Crystal record: Ta3Ti3BSi2 (P31m)

Ta3Ti3BSi2 was derived from Ti6BSi2 (P-62m) by making a 2 + 2 superlattice of Ti and Ta (0001) planes.

How was it computed?
Structure relaxed by PBE in the program VASP. Relaxed separately: the machine-learned potential PET-OMAD-S.

Computing times, on virtual CPUs of a shared server
Method | k-points | One run
PBE (VASP) | 5×6×6 | 4.2 min on 4 CPUs
PET-OMAD-S | n/a | under 1 s on 1 CPU
One run is the wall time to compute the 18-atom cell from scratch, at fixed geometry with those k-points, plus any analysis of its bands, orbitals and charges, which differs between methods.

The density of states is a broadened average over interpolated bands, and can be 20% or more from the value at the Fermi level itself.

Where are the atoms?
The crystal is trigonal (P31m). Its primitive cell in fractional coordinates:
a, b, c = 6.792, 6.797, 6.797 Å; α, β, γ = 60°, 90°, 90°
B 0.9984 0 0
B 0.5025 0 0
Si 0.243 0.6667 0.6667
Si 0.7556 0.6667 0.6667
Si 0.243 0.3333 0.3333
Si 0.7556 0.3333 0.3333
Ta 0.248 0 0.7558
Ta 0.248 0.7558 0.2442
Ta 0.248 0.2442 0
Ta 0.5015 0 0.4033
Ta 0.5015 0.4033 0.5967
Ta 0.5015 0.5967 0
Ti 0.7517 0 0.7614
Ti 0.7517 0.7614 0.2386
Ti 0.7517 0.2386 0
Ti 0.9995 0 0.3995
Ti 0.9995 0.3995 0.6005
Ti 0.9995 0.6005 0

What does the calculation predict?
Property | Method and value
Formation energy (eV/atom) | PBE gives −0.587, PET-OMAD-S gives −0.652
Volume per atom (Å³) | PBE gives 15.10, PET-OMAD-S gives 14.68
Bulk modulus (GPa) | PET-OMAD-S gives 174
Density of states within 0.4 eV of E_F (states/eV per atom) | PBE gives 0.61

It has no band gap in PBE, and the states at the Fermi level are mainly Ti d and Ta d.

What is known of its stability?
At 0 K, PET-OMAD-S finds no imaginary vibration at the zone centre.